Relaxed structures: AgBSe2

In a sheet of AgBSe2, one B atom in 8 was replaced by Al, Ga or Ge. All runs used one cell of 32 atoms, in which the atoms and the in-plane lattice relaxed.

A sheet of AgBSe2, relaxed in HSE06:
32
Lattice="8.9182 7.3831 0 -9.3999 7.2997 0 0 0 16.3157" pbc="T T F"
Se -1.227 4.199 6.577
Se 3.353 4.219 6.577
Se -1.468 11.54 6.577
Se 3.112 11.561 6.577
Se 0.384 1.122 6.795
Se -4.436 8.442 6.795
Se 0.143 8.463 6.795
Se 4.723 8.484 6.795
B -0.427 2.775 7.575
B -5.247 10.096 7.575
B -0.667 10.117 7.575
B 3.912 10.138 7.575
Ag -3.402 4.61 8.118
Ag 1.177 4.63 8.118
Ag -3.643 11.951 8.118
Ag 0.937 11.972 8.118
Ag -5.728 6.364 8.198
Ag -1.149 6.385 8.198
Ag 3.431 6.405 8.198
Ag -1.39 13.726 8.198
B 0.696 0.898 8.741
B -4.124 8.219 8.741
B 0.455 8.24 8.741
B 5.035 8.26 8.741
Se -0.115 2.552 9.521
Se -4.935 9.873 9.521
Se -0.356 9.893 9.521
Se 4.224 9.914 9.521
Se -7.904 6.775 9.739
Se -3.324 6.796 9.739
Se 1.255 6.816 9.739
Se 5.835 6.837 9.739

A sheet of AgBSe2, relaxed in r2SCAN:
32
Lattice="8.6993 7.2653 0 -9.1998 7.2202 0 0 0 16.3157" pbc="T T F"
Se -1.246 4.142 6.522
Se 3.229 4.153 6.522
Se -1.496 11.384 6.522
Se 2.979 11.396 6.522
Se 0.45 1.098 6.799
Se -4.275 8.33 6.799
Se 0.2 8.341 6.799
Se 4.675 8.352 6.799
B -0.418 2.749 7.549
B -5.143 9.981 7.549
B -0.669 9.992 7.549
B 3.806 10.003 7.549
Ag -3.338 4.55 8.165
Ag 1.137 4.561 8.165
Ag -5.606 6.293 8.15
Ag -1.131 6.305 8.15
Ag 3.344 6.316 8.15
Ag -3.589 11.793 8.165
Ag 0.886 11.804 8.165
Ag -1.381 13.547 8.15
B 0.674 0.874 8.767
B -4.051 8.106 8.767
B 0.424 8.117 8.767
B 4.899 8.128 8.767
Se -0.195 2.525 9.516
Se -4.92 9.756 9.516
Se -0.445 9.768 9.516
Se 4.03 9.779 9.516
Se -7.698 6.702 9.794
Se -3.224 6.713 9.794
Se 1.251 6.725 9.794
Se 5.726 6.736 9.794

Al substituting for B in a sheet of AgBSe2, 1 in 8, relaxed in HSE06:
32
Lattice="8.8457 7.576 0 -9.3152 7.4913 0 0 0 16.3157" pbc="T T F"
Se 3.43 4.722 6.243
Se -4.511 8.314 6.639
Se 3.224 11.713 6.616
Se -1.157 4.286 6.72
Se -1.568 11.847 6.675
Se 0.001 8.728 6.757
Se 1.07 1.59 6.906
Se 5.04 8.774 6.929
Al -5.933 10.134 7.269
Ag 1.2 5.225 7.563
B -0.744 10.381 7.589
B -0.151 3.01 7.718
B 4.088 10.369 7.673
Ag 0.942 12.171 7.904
Ag 3.534 6.73 8.085
Ag -5.727 6.366 8.162
Ag -3.836 12.108 8.204
Ag -3.319 4.761 8.271
Ag -1.198 6.663 8.369
B -4.29 8.41 8.603
Ag -1.452 13.699 8.628
B 0.443 8.51 8.679
B 0.843 0.983 8.823
B 5.131 8.472 8.892
Se -5.123 9.975 9.508
Se -0.314 10.157 9.512
Se -0.194 2.459 9.596
Se 1.294 7.063 9.594
Se 4.283 10.132 9.63
Se -7.909 6.862 9.664
Se -3.423 7.054 9.713
Se 5.681 6.948 9.916

Al substituting for B in a sheet of AgBSe2, 1 in 8, relaxed in PBEsol:
32
Lattice="8.3483 7.128 0 -9.0828 7.3882 0 0 0 16.3157" pbc="T T F"
Se 2.995 4.545 6.326
Se -1.282 4.156 6.587
Se -4.353 8.134 6.591
Se 2.713 11.22 6.591
Se -1.785 11.451 6.639
Se 0.869 1.332 6.809
Se -0.009 8.406 6.769
Se 4.669 8.357 6.904
Al -5.915 9.824 7.278
B -0.219 2.9 7.579
B -0.894 10.026 7.582
B 3.692 9.948 7.652
Ag 1.056 4.713 8.123
Ag -5.533 6.276 8.093
Ag -1.2 6.395 8.111
Ag 0.644 11.696 8.126
Ag 3.243 6.443 8.15
Ag -3.915 11.796 8.2
Ag -3.283 4.593 8.272
Ag -1.55 13.402 8.467
B -4.201 8.186 8.578
B 0.233 8.147 8.733
B 0.717 0.863 8.769
B 4.745 8.076 8.876
Se -0.213 2.46 9.51
Se -5.08 9.718 9.516
Se -0.65 9.762 9.541
Se 3.849 9.714 9.629
Se -7.58 6.786 9.725
Se 1.15 6.787 9.747
Se -3.256 6.862 9.674
Se 5.444 6.603 9.904

Al substituting for B in a sheet of AgBSe2, 1 in 8, relaxed in r2SCAN:
32
Lattice="8.6523 7.4109 0 -9.1719 7.3984 0 0 0 16.3157" pbc="T T F"
Se 3.296 4.653 6.225
Se -1.201 4.226 6.631
Se -4.362 8.194 6.64
Se 3.068 11.481 6.569
Se -1.607 11.651 6.611
Se 0.054 8.558 6.766
Se 1.017 1.487 6.865
Se 4.96 8.581 6.947
Al -5.851 9.971 7.241
B -0.172 2.973 7.644
B -0.767 10.211 7.56
Ag 1.143 5.055 7.731
B 3.97 10.182 7.654
Ag 0.87 11.961 7.975
Ag -5.614 6.273 8.137
Ag 3.431 6.602 8.114
Ag -1.214 6.556 8.249
Ag -3.799 11.95 8.207
Ag -3.268 4.661 8.309
B -4.215 8.289 8.623
Ag -1.46 13.496 8.581
B 0.387 8.344 8.722
B 0.808 0.958 8.812
B 4.999 8.299 8.923
Se -0.214 2.475 9.547
Se -5.088 9.853 9.504
Se -0.441 9.989 9.513
Se 4.106 9.961 9.629
Se -7.754 6.789 9.709
Se 1.256 6.935 9.688
Se -3.339 6.951 9.752
Se 5.589 6.806 9.974

Ga substituting for B in a sheet of AgBSe2, 1 in 8, relaxed in HSE06:
32
Lattice="8.8511 7.5658 0 -9.3362 7.5011 0 0 0 16.3157" pbc="T T F"
Se 3.435 4.759 6.208
Se -4.519 8.291 6.645
Se 3.208 11.699 6.64
Se -1.171 4.284 6.714
Se -1.579 11.857 6.688
Se -0.008 8.739 6.757
Se 1.027 1.569 6.893
Se 5.029 8.763 6.942
Ga -5.954 10.156 7.211
Ag 1.189 5.255 7.492
B -0.758 10.386 7.597
B -0.173 2.998 7.709
B 4.079 10.357 7.693
Ag 0.929 12.17 7.939
Ag 3.536 6.709 8.096
Ag -5.742 6.371 8.175
Ag -3.828 12.124 8.23
Ag -3.332 4.76 8.272
Ag -1.199 6.65 8.367
B -4.285 8.396 8.606
Ag -1.453 13.719 8.643
B 0.433 8.51 8.677
B 0.834 0.987 8.815
B 5.129 8.46 8.904
Se -5.126 9.975 9.476
Se -0.331 10.15 9.52
Se -0.188 2.472 9.594
Se 1.283 7.054 9.581
Se 4.286 10.119 9.648
Se -7.919 6.889 9.672
Se -3.418 7.049 9.721
Se 5.683 6.936 9.924

Ga substituting for B in a sheet of AgBSe2, 1 in 8, relaxed in PBEsol:
32
Lattice="8.3502 7.117 0 -9.1018 7.3998 0 0 0 16.3157" pbc="T T F"
Se 2.977 4.579 6.302
Se -1.304 4.152 6.588
Se -4.341 8.11 6.602
Se 2.692 11.204 6.606
Se -1.804 11.457 6.645
Se 0.832 1.318 6.8
Se -0.027 8.413 6.769
Se 4.653 8.345 6.914
Ga -5.914 9.847 7.206
B -0.237 2.892 7.574
B -0.912 10.031 7.587
B 3.677 9.935 7.666
Ag 1.029 4.732 8.093
Ag -5.542 6.273 8.098
Ag -1.222 6.402 8.106
Ag 0.625 11.701 8.142
Ag 3.252 6.415 8.169
Ag -3.896 11.806 8.244
Ag -3.292 4.586 8.288
Ag -1.553 13.436 8.45
B -4.197 8.167 8.587
B 0.219 8.149 8.733
B 0.716 0.87 8.76
B 4.74 8.066 8.885
Se -0.189 2.479 9.51
Se -5.096 9.714 9.477
Se -0.666 9.761 9.545
Se 3.842 9.7 9.641
Se -7.584 6.813 9.721
Se 1.139 6.787 9.741
Se -3.258 6.852 9.694
Se 5.455 6.599 9.911

Ga substituting for B in a sheet of AgBSe2, 1 in 8, relaxed in r2SCAN:
32
Lattice="8.6527 7.3967 0 -9.1869 7.4036 0 0 0 16.3157" pbc="T T F"
Se 3.299 4.685 6.183
Se -1.22 4.219 6.629
Se 3.052 11.463 6.585
Se -1.623 11.65 6.625
Se -4.359 8.174 6.654
Se 0.043 8.56 6.767
Se 0.974 1.468 6.853
Se 4.95 8.566 6.957
Ga -5.865 9.993 7.186
B -0.196 2.957 7.637
B -0.779 10.208 7.569
Ag 1.126 5.082 7.657
B 3.958 10.165 7.667
Ag 0.859 11.954 8.001
Ag -5.624 6.278 8.14
Ag 3.437 6.569 8.115
Ag -3.784 11.947 8.246
Ag -3.28 4.657 8.319
Ag -1.224 6.55 8.252
B -4.21 8.272 8.635
Ag -1.456 13.515 8.589
B 0.382 8.336 8.721
B 0.798 0.958 8.802
B 4.991 8.283 8.932
Se -0.205 2.485 9.546
Se -5.097 9.848 9.478
Se -0.448 9.978 9.521
Se 4.098 9.942 9.642
Se -7.755 6.808 9.714
Se 1.249 6.918 9.674
Se -3.336 6.943 9.771
Se 5.584 6.791 9.982

Ge substituting for B in a sheet of AgBSe2, 1 in 8, spin-polarized, relaxed in HSE06:
32
Lattice="9.1693 7.4361 0 -9.5412 7.2037 0 0 0 16.3157" pbc="T T F"
Se 2.804 4.405 6.173
Se 3.271 11.499 6.61
Se -1.344 4.145 6.669
Se -4.382 8.125 6.653
Se -1.281 11.547 6.654
Se 0.169 8.388 6.827
Se 4.941 8.45 6.831
Se 0.406 1.144 6.861
Ge -5.016 10.411 7.116
B -0.534 10.076 7.629
B 4.092 10.097 7.612
B -0.448 2.773 7.654
Ag 3.471 6.395 7.884
Ag -3.489 4.542 8.213
Ag 1.12 4.619 8.211
Ag -5.813 6.276 8.199
Ag -1.193 6.381 8.247
Ag 1.11 11.941 8.159
Ag -3.359 11.956 8.3
Ag -1.203 13.752 8.339
B -4.219 8.16 8.63
B 0.762 0.927 8.799
B 0.561 8.166 8.763
B 5.217 8.22 8.781
Se -4.988 9.779 9.463
Se -0.083 2.556 9.599
Se -0.186 9.843 9.565
Se 4.378 9.858 9.558
Se -3.406 6.78 9.721
Se 1.444 6.775 9.725
Se -7.952 6.711 9.784
Se 6.029 6.843 9.823

Ge substituting for B in a sheet of AgBSe2, 1 in 8, spin-polarized, relaxed in PBEsol:
32
Lattice="8.553 7.0854 0 -9.1126 7.1229 0 0 0 16.3157" pbc="T T F"
Se 2.586 4.346 6.164
Se 2.802 11.096 6.542
Se -1.424 4.047 6.613
Se -4.098 7.845 6.611
Se -1.643 11.208 6.674
Se 0.462 1.099 6.831
Se 0.135 8.176 6.803
Se 4.716 8.168 6.854
Ge -4.775 10.175 6.995
B -0.424 2.734 7.613
B -0.685 9.816 7.624
B 3.754 9.787 7.592
Ag 3.317 6.19 7.946
Ag -5.568 6.168 8.061
Ag 1.049 4.436 8.248
Ag -1.146 6.204 8.152
Ag 0.809 11.508 8.216
Ag -3.38 4.428 8.316
Ag -1.342 13.351 8.268
B -4.107 7.918 8.603
Ag -3.462 11.613 8.609
B 0.699 0.861 8.789
B 0.366 7.884 8.764
B 4.77 7.896 8.825
Se -5.003 9.525 9.367
Se -0.188 2.485 9.583
Se -0.476 9.529 9.581
Se 3.833 9.521 9.562
Se 1.372 6.563 9.746
Se -7.512 6.599 9.788
Se -3.19 6.641 9.755
Se 5.704 6.645 9.957

Ge substituting for B in a sheet of AgBSe2, 1 in 8, spin-polarized, relaxed in r2SCAN:
32
Lattice="8.9102 7.3182 0 -9.2717 7.0896 0 0 0 16.3157" pbc="T T F"
Se 2.679 4.395 6.119
Se 3.125 11.303 6.546
Se -1.357 4.073 6.599
Se -4.189 7.952 6.633
Se -1.316 11.358 6.605
Se 0.269 8.247 6.829
Se 0.484 1.112 6.865
Se 4.906 8.309 6.862
Ge -4.858 10.268 7.03
B -0.423 2.747 7.617
B -0.521 9.921 7.602
B 3.991 9.955 7.59
Ag 3.415 6.293 7.919
Ag -5.661 6.183 8.126
Ag -1.138 6.278 8.182
Ag 1.065 11.722 8.216
Ag -3.388 4.467 8.273
Ag 1.127 4.53 8.254
Ag -1.171 13.526 8.293
Ag -3.309 11.764 8.375
B -4.113 8.022 8.624
B 0.74 0.898 8.828
B 0.536 8.012 8.795
B 5.069 8.088 8.832
Se -4.946 9.648 9.403
Se -0.157 2.53 9.589
Se -0.289 9.683 9.563
Se 4.169 9.728 9.561
Se -7.692 6.59 9.843
Se -3.262 6.699 9.763
Se 1.448 6.661 9.797
Se 5.9 6.749 9.919
